Relaxed structures: Ba6PtAs2

In Ba6PtAs2, one Pt atom in 4 was replaced by Co or Pd. All runs used one cell of 36 atoms, in which the atoms and the lattice relaxed.

Ba6PtAs2 (P-1), relaxed in r2SCAN:
{"group": "P-1", "cell": {"a": 4.716, "b": 9.623, "c": 10.756, "alpha": 75.4, "beta": 77.34, "gamma": 89.98}, "sites": [["As", "2i", 0.334, 0.665, 0.3325], ["Ba", "2i", 0.1541, 0.0993, 0.6916], ["Ba", "2i", 0.1733, 0.5698, 0.6527], ["Ba", "2i", 0.493, 0.771, 0.0152], ["Pt", "1a", 0, 0, 0]]}

Ba6PtAs2 (P-1), relaxed in PBEsol:
{"group": "P-1", "cell": {"a": 4.624, "b": 9.435, "c": 10.451, "alpha": 103.69, "beta": 102.78, "gamma": 90.01}, "sites": [["As", "2i", 0.3335, 0.6621, 0.6664], ["Ba", "2i", 0.1543, 0.0988, 0.3095], ["Ba", "2i", 0.1717, 0.5727, 0.3436], ["Ba", "2i", 0.494, 0.7718, 0.9878], ["Pt", "1a", 0, 0, 0]]}

Ba6PtAs2 (P-1), relaxed in HSE06:
{"group": "P-1", "cell": {"a": 4.724, "b": 9.625, "c": 10.748, "alpha": 75.61, "beta": 77.31, "gamma": 89.98}, "sites": [["As", "2i", 0.334, 0.6647, 0.3326], ["Ba", "2i", 0.1542, 0.1004, 0.6913], ["Ba", "2i", 0.1736, 0.5691, 0.6523], ["Ba", "2i", 0.4928, 0.7703, 0.0152], ["Pt", "1a", 0, 0, 0]]}

Co substituting for Pt in Ba6PtAs2 (P-1), 1 in 4, relaxed in r2SCAN:
{"group": "P-1", "cell": {"a": 12.449, "b": 12.593, "c": 13.495, "alpha": 76.34, "beta": 74.37, "gamma": 65.41}, "sites": [["As", "2i", 0.0831, 0.5844, 0.5825], ["As", "2i", 0.1669, 0.1644, 0.1687], ["As", "2i", 0.3325, 0.3341, 0.3326], ["As", "2i", 0.4172, 0.9146, 0.9177], ["Ba", "2i", 0.0062, 0.9827, 0.7718], ["Ba", "2i", 0.0814, 0.6088, 0.8163], ["Ba", "2i", 0.0874, 0.5675, 0.3454], ["Ba", "2i", 0.1603, 0.1361, 0.9375], ["Ba", "2i", 0.1621, 0.1813, 0.4047], ["Ba", "2i", 0.2363, 0.7754, 0.9857], ["Ba", "2i", 0.2566, 0.7303, 0.5173], ["Ba", "2i", 0.3326, 0.357, 0.5659], ["Ba", "2i", 0.3369, 0.3165, 0.0952], ["Ba", "2i", 0.4135, 0.9323, 0.1535], ["Ba", "2i", 0.4171, 0.893, 0.6852], ["Ba", "2i", 0.4928, 0.521, 0.7345], ["Co", "1a", 0, 0, 0], ["Pt", "1h", 0.5, 0.5, 0.5], ["Pt", "2i", 0.2504, 0.7496, 0.7498]]}

Co substituting for Pt in Ba6PtAs2 (P-1), 1 in 4, relaxed in PBEsol:
{"group": "P-1", "cell": {"a": 12.251, "b": 12.324, "c": 13.167, "alpha": 75.73, "beta": 74.45, "gamma": 64.87}, "sites": [["As", "2i", 0.0812, 0.5851, 0.5816], ["As", "2i", 0.1685, 0.1642, 0.1686], ["As", "2i", 0.3306, 0.3343, 0.3316], ["As", "2i", 0.4183, 0.9139, 0.9188], ["Ba", "2i", 0.0045, 0.9841, 0.7717], ["Ba", "2i", 0.084, 0.6068, 0.8177], ["Ba", "2i", 0.0847, 0.5713, 0.3422], ["Ba", "2i", 0.1583, 0.1377, 0.9357], ["Ba", "2i", 0.1648, 0.1774, 0.4075], ["Ba", "2i", 0.237, 0.7739, 0.9868], ["Ba", "2i", 0.2553, 0.7322, 0.5157], ["Ba", "2i", 0.3344, 0.3208, 0.0918], ["Ba", "2i", 0.3349, 0.3556, 0.5671], ["Ba", "2i", 0.4144, 0.8946, 0.6837], ["Ba", "2i", 0.4161, 0.9287, 0.1569], ["Ba", "2i", 0.494, 0.5199, 0.7355], ["Co", "1a", 0, 0, 0], ["Pt", "1h", 0.5, 0.5, 0.5], ["Pt", "2i", 0.2499, 0.7501, 0.75]]}

Co substituting for Pt in Ba6PtAs2 (P-1), 1 in 4, relaxed in HSE06:
{"group": "P-1", "cell": {"a": 12.475, "b": 12.602, "c": 13.495, "alpha": 76.17, "beta": 74.42, "gamma": 65.24}, "sites": [["As", "2i", 0.083, 0.5843, 0.5825], ["As", "2i", 0.167, 0.1645, 0.1685], ["As", "2i", 0.3324, 0.334, 0.3325], ["As", "2i", 0.4171, 0.9148, 0.9178], ["Ba", "2i", 0.0048, 0.9834, 0.7731], ["Ba", "2i", 0.0814, 0.6089, 0.8161], ["Ba", "2i", 0.0871, 0.567, 0.3459], ["Ba", "2i", 0.1601, 0.1358, 0.9378], ["Ba", "2i", 0.1625, 0.1819, 0.4042], ["Ba", "2i", 0.2358, 0.7765, 0.9862], ["Ba", "2i", 0.2556, 0.7306, 0.5168], ["Ba", "2i", 0.3326, 0.357, 0.5655], ["Ba", "2i", 0.3366, 0.3161, 0.0957], ["Ba", "2i", 0.4137, 0.933, 0.1532], ["Ba", "2i", 0.4167, 0.893, 0.6856], ["Ba", "2i", 0.4937, 0.5209, 0.7349], ["Co", "1a", 0, 0, 0], ["Pt", "1h", 0.5, 0.5, 0.5], ["Pt", "2i", 0.2502, 0.7498, 0.7499]]}

Pd substituting for Pt in Ba6PtAs2 (P-1), 1 in 4, relaxed in r2SCAN:
{"group": "P-1", "cell": {"a": 12.502, "b": 12.657, "c": 13.489, "alpha": 76.22, "beta": 74.59, "gamma": 64.97}, "sites": [["As", "2i", 0.0825, 0.5848, 0.5822], ["As", "2i", 0.1673, 0.165, 0.1678], ["As", "2i", 0.3328, 0.3351, 0.3319], ["As", "2i", 0.4173, 0.9153, 0.9179], ["Ba", "2i", 0.0059, 0.9792, 0.7632], ["Ba", "2i", 0.0839, 0.6072, 0.8159], ["Ba", "2i", 0.0856, 0.5678, 0.3453], ["Ba", "2i", 0.1646, 0.1828, 0.4047], ["Ba", "2i", 0.1685, 0.1443, 0.9334], ["Ba", "2i", 0.2476, 0.7675, 0.9831], ["Ba", "2i", 0.2558, 0.7295, 0.516], ["Ba", "2i", 0.3337, 0.3575, 0.5658], ["Ba", "2i", 0.3355, 0.3177, 0.0955], ["Ba", "2i", 0.4142, 0.9323, 0.1549], ["Ba", "2i", 0.4162, 0.8926, 0.6839], ["Ba", "2i", 0.4945, 0.5198, 0.7336], ["Pd", "1a", 0, 0, 0], ["Pt", "1h", 0.5, 0.5, 0.5], ["Pt", "2i", 0.2499, 0.75, 0.7501]]}

Pd substituting for Pt in Ba6PtAs2 (P-1), 1 in 4, relaxed in PBEsol:
{"group": "P-1", "cell": {"a": 12.316, "b": 12.358, "c": 13.19, "alpha": 75.53, "beta": 74.35, "gamma": 64.7}, "sites": [["As", "2i", 0.0807, 0.5857, 0.5811], ["As", "2i", 0.1693, 0.1642, 0.1687], ["As", "2i", 0.3309, 0.3358, 0.3309], ["As", "2i", 0.4191, 0.9146, 0.9189], ["Ba", "2i", 0.0059, 0.9806, 0.7627], ["Ba", "2i", 0.084, 0.5716, 0.3422], ["Ba", "2i", 0.085, 0.606, 0.817], ["Ba", "2i", 0.1662, 0.1788, 0.4078], ["Ba", "2i", 0.1671, 0.1451, 0.9325], ["Ba", "2i", 0.2473, 0.7663, 0.9841], ["Ba", "2i", 0.2558, 0.7311, 0.5152], ["Ba", "2i", 0.3339, 0.3216, 0.0923], ["Ba", "2i", 0.3348, 0.3563, 0.5669], ["Ba", "2i", 0.415, 0.8938, 0.6829], ["Ba", "2i", 0.4159, 0.9283, 0.158], ["Ba", "2i", 0.4944, 0.5184, 0.7345], ["Pd", "1a", 0, 0, 0], ["Pt", "1h", 0.5, 0.5, 0.5], ["Pt", "2i", 0.2498, 0.7502, 0.7502]]}

Pd substituting for Pt in Ba6PtAs2 (P-1), 1 in 4, relaxed in HSE06:
{"group": "P-1", "cell": {"a": 12.526, "b": 12.647, "c": 13.51, "alpha": 76.02, "beta": 74.5, "gamma": 64.98}, "sites": [["As", "2i", 0.0824, 0.585, 0.582], ["As", "2i", 0.1675, 0.1649, 0.168], ["As", "2i", 0.3327, 0.3352, 0.3318], ["As", "2i", 0.4175, 0.9151, 0.9181], ["Ba", "2i", 0.0055, 0.9795, 0.7625], ["Ba", "2i", 0.0831, 0.6073, 0.8155], ["Ba", "2i", 0.0857, 0.5673, 0.3459], ["Ba", "2i", 0.1644, 0.1831, 0.4043], ["Ba", "2i", 0.1698, 0.1445, 0.9336], ["Ba", "2i", 0.2485, 0.7666, 0.9833], ["Ba", "2i", 0.2554, 0.73, 0.5157], ["Ba", "2i", 0.333, 0.3576, 0.5654], ["Ba", "2i", 0.3356, 0.3175, 0.096], ["Ba", "2i", 0.414, 0.9326, 0.1544], ["Ba", "2i", 0.4168, 0.8925, 0.6844], ["Ba", "2i", 0.4949, 0.5192, 0.7338], ["Pd", "1a", 0, 0, 0], ["Pt", "1h", 0.5, 0.5, 0.5], ["Pt", "2i", 0.2499, 0.75, 0.7501]]}
